Computed properties of InGeSb (R-3m)

InGeSb was built from GaGeSb (R-3m) by replacing Ga by In.

The geometry is from r2SCAN (our DFT code, 500 eV cutoff) under symmetry constraints. Values from PBEsol (our DFT code) follow a separate relaxation.

Computing times, on virtual CPUs of a shared AMD EPYC server
Method | k-points | One run
r2SCAN (our DFT code) | 10×10×10 | 86 s on 1 CPU
PBEsol (our DFT code) | 10×10×10 | 90 s on 1 CPU
r2SCAN+SOC (our DFT code) | 10×10×10 | 2 min on 2 CPUs
HSE03 (our DFT code) | 8×8×8 | 35 s on 12 CPUs
HSE06 (our DFT code) | 8×8×8 | 38 s on 12 CPUs
One run is the wall time to compute the 6-atom cell from scratch, at fixed geometry with those k-points, plus any analysis of its bands, orbitals and charges, which differs between methods.

For the thermal conductivity, force constants were fitted to randomly displaced supercells, with k-meshes of their own, for the phonons' Boltzmann equation with three-phonon, four-phonon and isotope scattering. The crystal is perfect, ordered and at its 0 K volume, and conduction and scattering by electrons are left out. With r2SCAN or PBEsol, half of about 90 measured crystals came within a fifth and nine in ten within a factor of 2, not counting the softest and most anharmonic, for which no value is given. Where a gap was too narrow for Born charges, long-range dipole forces are left out, which in tests changed a value by up to about 10%. A learned potential lacks long-range dipole forces, and is typically 10 to 25% from DFT.

Method | Formation energy (eV/atom) | Volume per atom (Å³) | Mean lattice thermal conductivity at 300 K (W/(m K)) | Bulk modulus (GPa)
r2SCAN | 0.000 | 31.15 | 8.3 | n/a
PBEsol | 0.085 | 30.65 | 5.0 | 45

It has no band gap in r2SCAN, and the states at the Fermi level are mainly Ge p and Sb p. It has none in HSE03 or HSE06 either. In VASP, PBEsol gives a mean lattice thermal conductivity at 300 K of 4.6 W/(m K) (while in our DFT code it gives 5.0 W/(m K)).

At 0 K, r2SCAN finds no imaginary vibration at the zone centre.

The crystal is trigonal (R-3m). Its primitive cell in POSCAR format:
InGeSb
1.0
2.2067 3.8221 0
-2.2067 3.8221 0
0 -2.5481 11.0801
In Ge Sb
2 2 2
Direct
0.042 0.042 0.126
0.958 0.958 0.874
0.1765 0.1765 0.5295
0.8235 0.8235 0.4705
0.2564 0.2564 0.7692
0.7436 0.7436 0.2308